Relaxed structures: LiInSe2

In LiInSe2, one Se atom in 16 was replaced by Cl, Sb or Te. All runs used one cell of 32 atoms, in which the atoms and the lattice relaxed.

LiInSe2 (I41/amd), relaxed in r2SCAN+rVV10:
{"group": "I4_1/amd", "origin": 2, "cell": {"a": 5.588, "c": 11.077}, "sites": [["In", "4a", 0, 0.25, 0.875], ["Li", "4b", 0, 0.25, 0.375], ["Se", "8e", 0, 0.25, 0.1145]]}

Cl substituting for Se in LiInSe2 (I41/amd), 1 in 16, relaxed in r2SCAN:
32
Lattice="-5.581 -5.603 0 -5.581 5.603 0 0 5.603 -11.2081" pbc="T T T"
Se -2.791 5.603 -11.106
Se -2.791 2.739 -8.565
Se -8.372 2.864 -8.565
Se -5.56 0 -8.37
Li -5.581 2.802 -8.441
Se -5.602 5.603 -8.37
In -2.791 5.603 -8.373
Li -5.581 8.405 -8.441
In -8.372 5.603 -8.208
Se -2.791 5.603 -5.68
In -5.586 0 -5.625
Li -8.372 2.793 -5.56
Li -2.791 2.81 -5.56
In -5.576 5.603 -5.625
Se -5.581 -2.802 -5.514
Se -2.791 0 -5.549
Se -5.581 2.802 -5.514
Se -5.572 0 -2.915
Se -5.59 5.603 -2.915
In -5.581 -2.802 -2.833
Li -2.791 0 -2.793
In -5.581 2.802 -2.833
Li -8.372 0 -2.699
Se -8.372 2.741 -2.639
Se -2.791 2.862 -2.639
Se -5.581 -2.802 -0.14
Se -5.581 2.802 -0.14
In -2.791 -2.72 -0.001
Cl -8.372 0 -0.031
Li -5.516 0 -0.029
Li -0.065 0 -0.029
In -2.791 2.72 -0.001

Cl substituting for Se in LiInSe2 (I41/amd), 1 in 16, relaxed in PBEsol:
32
Lattice="-5.539 -5.5599 0 -5.539 5.5599 0 0 5.5599 -11.0887" pbc="T T T"
In -2.769 2.849 -11.084
In -2.769 8.271 -11.084
Se -2.769 5.56 -10.995
Se -2.769 2.721 -8.441
Se -8.308 2.839 -8.441
Li -5.539 2.78 -8.35
Li -5.539 8.34 -8.35
Se -5.517 0 -8.306
Se -5.561 5.56 -8.306
In -2.769 5.56 -8.279
In -8.308 5.56 -8.111
In -5.541 0 -5.572
In -5.537 5.56 -5.572
Se -2.769 5.56 -5.598
Se -5.539 -2.78 -5.492
Se -2.769 0 -5.459
Li -8.308 2.774 -5.517
Se -5.539 2.78 -5.492
Li -2.769 2.785 -5.517
Se -5.527 0 -2.865
Se -5.551 5.56 -2.865
In -5.539 -2.78 -2.813
In -5.539 2.78 -2.813
Li -8.308 0 -2.665
Li -2.769 0 -2.738
Se -8.308 2.713 -2.631
Se -2.769 2.847 -2.631
Se -5.539 -2.78 -0.123
Se -5.539 2.78 -0.123
Cl -8.308 0 -0.025
Li -5.484 0 -0.036
Li -0.055 0 -0.036

Cl substituting for Se in LiInSe2 (I41/amd), 1 in 16, relaxed in r2SCAN+rVV10:
32
Lattice="-5.5535 -5.5792 0 -5.5535 5.5792 0 0 5.5792 -11.1037" pbc="T T T"
In -2.777 2.868 -11.094
In -2.777 8.29 -11.094
Se -2.777 5.579 -11.026
Se -2.777 2.735 -8.453
Se -8.33 2.844 -8.453
Li -5.553 2.79 -8.357
Li -5.553 8.369 -8.357
Se -5.531 0 -8.318
Se -5.576 5.579 -8.318
In -2.777 5.579 -8.295
In -8.33 5.579 -8.135
In -5.557 0 -5.579
In -5.55 5.579 -5.579
Se -2.777 5.579 -5.603
Se -5.553 -2.79 -5.488
Se -2.777 0 -5.477
Li -8.33 2.782 -5.521
Se -5.553 2.79 -5.488
Li -2.777 2.797 -5.521
Se -5.544 0 -2.869
Se -5.563 5.579 -2.869
In -5.553 -2.79 -2.813
In -5.553 2.79 -2.813
Li -8.33 0 -2.698
Li -2.777 0 -2.749
Se -8.33 2.724 -2.624
Se -2.777 2.855 -2.624
Se -5.553 -2.79 -0.126
Se -5.553 2.79 -0.126
Cl -8.33 0 -0.02
Li -5.493 0 -0.034
Li -0.06 0 -0.034

Sb substituting for Se in LiInSe2 (I41/amd), 1 in 16, relaxed in r2SCAN:
32
Lattice="-5.654 -5.6367 0 -5.654 5.6367 0 0 5.6367 -11.2422" pbc="T T T"
Sb -8.481 5.637 -11.149
Se -2.827 5.637 -11.134
Se -8.481 2.721 -8.566
Se -2.827 2.915 -8.566
Li -5.654 2.818 -8.402
In -8.481 5.637 -8.368
In -2.827 5.637 -8.365
Li -5.654 8.455 -8.402
Se -5.689 0 -8.268
Se -5.619 5.637 -8.268
Se -8.481 5.637 -5.767
Se -2.827 5.637 -5.667
In -5.669 0 -5.611
Li -8.481 2.81 -5.588
Li -2.827 2.827 -5.588
In -5.639 5.637 -5.611
Se -5.654 -2.818 -5.466
Se -5.654 2.818 -5.466
Li -8.481 0 -3.039
Se -5.695 0 -2.935
Se -5.613 5.637 -2.935
In -5.654 -2.818 -2.813
Li -2.827 0 -2.766
In -5.654 2.818 -2.813
Se -2.827 2.726 -2.717
Se -8.481 2.911 -2.717
Se -5.654 -2.818 -0.133
Se -5.654 2.818 -0.133
In -2.827 -2.748 -0.021
Li -5.405 0 -0.048
Li -0.249 0 -0.048
In -2.827 2.748 -0.021

Sb substituting for Se in LiInSe2 (I41/amd), 1 in 16, relaxed in PBEsol:
32
Lattice="-5.603 -5.5891 0 -5.603 5.5891 0 0 5.5891 -11.1086" pbc="T T T"
Sb -8.404 5.589 -11.058
Li -5.36 5.589 -11.103
Li -0.243 5.589 -11.103
Se -2.801 5.589 -11.023
Se -8.404 2.71 -8.447
Se -2.801 2.879 -8.447
Li -5.603 2.795 -8.316
In -8.404 5.589 -8.271
In -2.801 5.589 -8.263
Li -5.603 8.384 -8.316
Se -5.634 0 -8.218
Se -5.572 5.589 -8.218
Se -8.404 5.589 -5.671
Se -2.801 5.589 -5.578
In -5.616 0 -5.546
Li -8.404 2.787 -5.541
Li -2.801 2.803 -5.541
In -5.59 5.589 -5.546
Se -5.603 -2.795 -5.429
Se -5.603 2.795 -5.429
Li -8.404 0 -2.987
Se -5.653 0 -2.862
Se -5.553 5.589 -2.862
In -5.603 -2.795 -2.774
In -5.603 2.795 -2.774
Li -2.801 0 -2.735
Se -2.801 2.701 -2.722
Se -8.404 2.888 -2.722
Se -5.603 -2.795 -0.091
Se -5.603 2.795 -0.091
In -2.801 -2.715 -0.031
In -2.801 2.715 -0.031

Sb substituting for Se in LiInSe2 (I41/amd), 1 in 16, relaxed in r2SCAN+rVV10:
32
Lattice="-5.6249 -5.6104 0 -5.6249 5.6104 0 0 5.6104 -11.1383" pbc="T T T"
Sb -8.437 5.61 -11.075
Se -2.812 5.61 -11.047
Se -8.437 2.716 -8.466
Se -2.812 2.895 -8.466
Li -5.625 2.805 -8.329
In -8.437 5.61 -8.297
In -2.812 5.61 -8.289
Li -5.625 8.416 -8.329
Se -5.659 0 -8.219
Se -5.591 5.61 -8.219
Se -8.437 5.61 -5.699
In -5.639 0 -5.56
Li -8.437 2.799 -5.55
Li -2.812 2.812 -5.55
In -5.611 5.61 -5.56
Se -2.812 5.61 -5.601
Se -5.625 -2.805 -5.438
Se -5.625 2.805 -5.438
Li -8.437 0 -2.996
Se -5.664 0 -2.888
Se -5.586 5.61 -2.888
In -5.625 -2.805 -2.786
Li -2.812 0 -2.751
In -5.625 2.805 -2.786
Se -2.812 2.714 -2.713
Se -8.437 2.897 -2.713
Se -5.625 -2.805 -0.109
Se -5.625 2.805 -0.109
In -2.812 -2.735 -0.02
Li -5.385 0 -0.011
Li -0.24 0 -0.011
In -2.812 2.735 -0.02

Te substituting for Se in LiInSe2 (I41/amd), 1 in 16, relaxed in r2SCAN:
32
Lattice="-5.6312 -5.6678 0 -5.6312 5.6678 0 0 5.6678 -11.2441" pbc="T T T"
Te -8.447 5.668 -11.164
Se -2.816 5.668 -11.081
Se -8.447 2.785 -8.574
Se -2.816 2.883 -8.574
Li -5.631 2.834 -8.414
In -8.447 5.668 -8.361
In -2.816 5.668 -8.387
Li -5.631 8.502 -8.414
Se -5.633 0 -8.252
Se -5.629 5.668 -8.252
Se -8.447 5.668 -5.743
Se -2.816 5.668 -5.719
In -5.638 0 -5.604
Li -8.447 2.83 -5.597
Li -2.816 2.838 -5.597
In -5.625 5.668 -5.604
Se -5.631 -2.834 -5.467
Se -5.631 2.834 -5.467
Li -8.447 0 -2.996
Se -5.67 0 -2.954
Se -5.592 5.668 -2.954
In -5.631 -2.834 -2.812
Li -2.816 0 -2.819
In -5.631 2.834 -2.812
Se -2.816 2.746 -2.684
Se -8.447 2.922 -2.684
Se -5.631 -2.834 -0.156
Se -5.631 2.834 -0.156
In -2.816 -2.748 -0.009
Li -5.525 0 -0.049
Li -0.106 0 -0.049
In -2.816 2.748 -0.009

Te substituting for Se in LiInSe2 (I41/amd), 1 in 16, relaxed in PBEsol:
32
Lattice="-5.5899 -5.6225 0 -5.5899 5.6225 0 0 5.6225 -11.1194" pbc="T T T"
Te -8.385 5.622 -11.071
Se -2.795 5.622 -10.98
Se -8.385 2.768 -8.459
Se -2.795 2.854 -8.459
Li -5.59 2.811 -8.331
In -8.385 5.622 -8.271
In -2.795 5.622 -8.296
Li -5.59 8.434 -8.331
Se -5.589 0 -8.193
Se -5.59 5.622 -8.193
Se -8.385 5.622 -5.656
Se -2.795 5.622 -5.64
In -5.595 0 -5.544
Li -8.385 2.808 -5.544
Li -2.795 2.815 -5.544
In -5.585 5.622 -5.544
Se -5.59 -2.811 -5.431
Se -5.59 2.811 -5.431
Li -8.385 0 -2.954
Se -5.639 0 -2.897
Se -5.541 5.622 -2.897
In -5.59 -2.811 -2.78
Li -2.795 0 -2.775
In -5.59 2.811 -2.78
Se -2.795 2.718 -2.678
Se -8.385 2.904 -2.678
Se -5.59 -2.811 -0.127
Se -5.59 2.811 -0.127
In -2.795 -2.727 -0.01
Li -5.483 0 -0.021
Li -0.107 0 -0.021
In -2.795 2.727 -0.01

Te substituting for Se in LiInSe2 (I41/amd), 1 in 16, relaxed in r2SCAN+rVV10:
32
Lattice="-5.6054 -5.6387 0 -5.6054 5.6387 0 0 5.6387 -11.1386" pbc="T T T"
Te -8.408 5.639 -11.083
Se -2.803 5.639 -11
Se -8.408 2.774 -8.472
Se -2.803 2.864 -8.472
Li -5.605 2.819 -8.342
In -8.408 5.639 -8.286
In -2.803 5.639 -8.309
Li -5.605 8.458 -8.342
Se -5.61 0 -8.203
Se -5.601 5.639 -8.203
Se -8.408 5.639 -5.673
In -5.611 0 -5.555
Li -8.408 2.816 -5.551
Li -2.803 2.823 -5.551
In -5.6 5.639 -5.555
Se -2.803 5.639 -5.648
Se -5.605 -2.819 -5.439
Se -5.605 2.819 -5.439
Li -8.408 0 -2.96
Se -5.635 0 -2.907
Se -5.576 5.639 -2.907
In -5.605 -2.819 -2.785
Li -2.803 0 -2.789
In -5.605 2.819 -2.785
Se -2.803 2.742 -2.68
Se -8.408 2.897 -2.68
Se -5.605 -2.819 -0.13
Se -5.605 2.819 -0.13
In -2.803 -2.735 -0.008
Li -5.501 0 -0.026
Li -0.105 0 -0.026
In -2.803 2.735 -0.008
